Relaxed structures: CdHfCl6

Sheets with different numbers of (0001) layers were taken from layered CdHfCl6, stacked as in the bulk. Each sheet stands free in vacuum, and its atoms and in-plane lattice relaxed.

A sheet of CdHfCl6 (R3), 1 layer, relaxed in PBE+D3(BJ) (GPAW):
8
Lattice="6.4997 0 0 -3.2499 5.6289 0 0 0 15.8741" pbc="T T F"
Cl -1.047 2.047 6.485
Cl 2 3.698 6.485
Cl -0.953 5.512 6.485
Cd 3.25 1.876 7.933
Hf 0 3.753 7.934
Cl 1.047 2.047 9.382
Cl -2 3.698 9.382
Cl 0.953 5.512 9.382

A sheet of CdHfCl6 (R3), 2 layers, relaxed in PBE+D3(BJ) (GPAW):
16
Lattice="6.4911 0 0 -3.2456 5.6215 0 0 0 21.7463" pbc="T T F"
Cl -1.047 2.041 6.456
Cl 2.002 3.694 6.456
Cl -0.955 5.508 6.456
Cd 3.246 1.874 7.915
Hf 0 3.748 7.9
Cl 1.04 2.039 9.349
Cl -2 3.701 9.349
Cl 0.959 5.503 9.349
Cl -0.98 1.746 12.396
Cl 2.224 3.9 12.396
Cl -1.244 5.597 12.396
Hf 0 0 13.847
Cd 0 3.748 13.8
Cl 0.944 1.768 15.285
Cl -2.187 3.92 15.285
Cl 1.243 5.555 15.285

A sheet of CdHfCl6 (R3), 3 layers, relaxed in PBE+D3(BJ) (GPAW):
24
Lattice="6.4891 0 0 -3.2446 5.6197 0 0 0 27.6185" pbc="T T F"
Cl -1.047 2.039 6.451
Cl 2.002 3.693 6.451
Cl -0.955 5.507 6.451
Cd 3.245 1.873 7.912
Hf 0 3.746 7.894
Cl 1.039 2.037 9.343
Cl -2 3.701 9.343
Cl 0.961 5.501 9.343
Cl -0.981 1.747 12.369
Cl 2.222 3.896 12.369
Cl -1.241 5.596 12.369
Hf 0 0 13.814
Cd 0 3.746 13.781
Cl 0.949 1.766 15.25
Cl -2.19 3.915 15.25
Cl 1.241 5.559 15.25
Cl 2.224 0.152 18.273
Cl 5.246 1.85 18.273
Cl 2.264 3.618 18.273
Cd 0 0 19.675
Hf 3.245 1.873 19.724
Cl 4.303 0.171 21.161
Cl 1.241 1.807 21.161
Cl 4.189 3.641 21.161
